La3Lu (Imm2)

La3Lu was modelled from La3Sc (Imm2; itself made from La by substitution) by replacing Sc by Lu.

The geometry is from r2SCAN (our DFT code, 500 eV cutoff) under symmetry constraints. Values from PBEsol (our DFT code) and the machine-learned potential MACE-MPA-0 follow a separate relaxation.

Computing times, on virtual CPUs of a shared Intel Xeon (Granite Rapids) server
Method | k-points | One run
r2SCAN (our DFT code) | 11×11×11 | 1.8 min on 6 CPUs
r2SCAN (VASP) | 11×11×11 | not given
PBEsol (our DFT code) | 11×11×11 | 98 s on 4 CPUs
r2SCAN+SOC (our DFT code) | 11×11×11 | 12 min on 6 CPUs
MACE-MPA-0 | n/a | under 1 s on 1 CPU
One run is the wall time to compute the 4-atom cell from scratch, at fixed geometry with those k-points, plus any analysis of its bands, orbitals and charges, which differs between methods.

The density of states is a broadened average over interpolated bands, and can be 20% or more from the value at the Fermi level itself. The k-mesh alone can make changes of about 3% in the density of states, so its trend here is hardly resolved.

data_La3Lu
_symmetry_space_group_name_H-M 'Imm2'
_symmetry_Int_Tables_number 44
_cell_length_a 3.767
_cell_length_b 11.856
_cell_length_c 6.407
_cell_angle_alpha 90
_cell_angle_beta 90
_cell_angle_gamma 90
loop_
_atom_site_label
_atom_site_fract_x
_atom_site_fract_y
_atom_site_fract_z
Lu1 0 0 0.3325
La1 0 0.2587 0.6701
La2 0 0.5 0.3273

Property | Method and value
Formation energy (eV/atom) | r2SCAN gives 0.039, PBEsol gives 0.048, MACE-MPA-0 gives 0.034
Volume per atom (Å³) | r2SCAN gives 35.77, PBEsol gives 32.93, MACE-MPA-0 gives 35.05
Bulk modulus (GPa) | MACE-MPA-0 gives 32
Density of states within 0.4 eV of E_F (states/eV per atom) | r2SCAN gives 1.54, PBEsol gives 1.59

It has no band gap in r2SCAN.

At 0 K, MACE-MPA-0 finds no imaginary vibration in a supercell of 64 atoms. In r2SCAN it is unstable against its elements.